Relaxed structures: TaRuCo2

One point defect at a time was put into TaRuCo2: Ru vacancy; Ta vacancy. The perfect cell has 32 atoms. Its lattice was held, and the atoms relaxed.

A neutral Ru vacancy in TaRuCo2 (I4/mmm), 32-atom cell, relaxed in r2SCAN:
{"group": "I4/mmm", "cell": {"a": 7.402, "c": 14.83}, "sites": [["Co", "16n", 0, 0.2484, 0.1234], ["Co", "16n", 0, 0.2533, 0.3741], ["Ru", "2a", 0, 0, 0], ["Ru", "4c", 0, 0.5, 0], ["Ru", "8f", 0.25, 0.25, 0.25], ["Ta", "4d", 0, 0.5, 0.25], ["Ta", "4e", 0, 0, 0.2516], ["Ta", "8h", 0.24, 0.24, 0.5]]}

A neutral Ru vacancy in TaRuCo2 (I4/mmm), 32-atom cell, relaxed in PBEsol:
{"group": "I4/mmm", "cell": {"a": 7.381, "c": 14.751}, "sites": [["Co", "16n", 0, 0.2487, 0.1232], ["Co", "16n", 0, 0.2528, 0.3739], ["Ru", "2a", 0, 0, 0], ["Ru", "4c", 0, 0.5, 0], ["Ru", "8f", 0.25, 0.25, 0.25], ["Ta", "4d", 0, 0.5, 0.25], ["Ta", "4e", 0, 0, 0.2511], ["Ta", "8h", 0.2394, 0.2394, 0.5]]}

A neutral Ta vacancy in TaRuCo2 (I4/mmm), 32-atom cell, relaxed in r2SCAN:
{"group": "I4/mmm", "cell": {"a": 7.402, "c": 14.83}, "sites": [["Co", "16n", 0, 0.2415, 0.123], ["Co", "16n", 0, 0.2502, 0.3769], ["Ru", "4d", 0, 0.5, 0.25], ["Ru", "4e", 0, 0, 0.2502], ["Ru", "8h", 0.2368, 0.2368, 0], ["Ta", "2b", 0, 0, 0.5], ["Ta", "4c", 0, 0.5, 0], ["Ta", "8f", 0.25, 0.25, 0.25]]}

A neutral Ta vacancy in TaRuCo2 (I4/mmm), 32-atom cell, relaxed in PBEsol:
{"group": "I4/mmm", "cell": {"a": 7.381, "c": 14.751}, "sites": [["Co", "16n", 0, 0.2415, 0.123], ["Co", "16n", 0, 0.2504, 0.3768], ["Ru", "4d", 0, 0.5, 0.25], ["Ru", "4e", 0, 0, 0.2503], ["Ru", "8h", 0.2369, 0.2369, 0], ["Ta", "2b", 0, 0, 0.5], ["Ta", "4c", 0, 0.5, 0], ["Ta", "8f", 0.25, 0.25, 0.25]]}
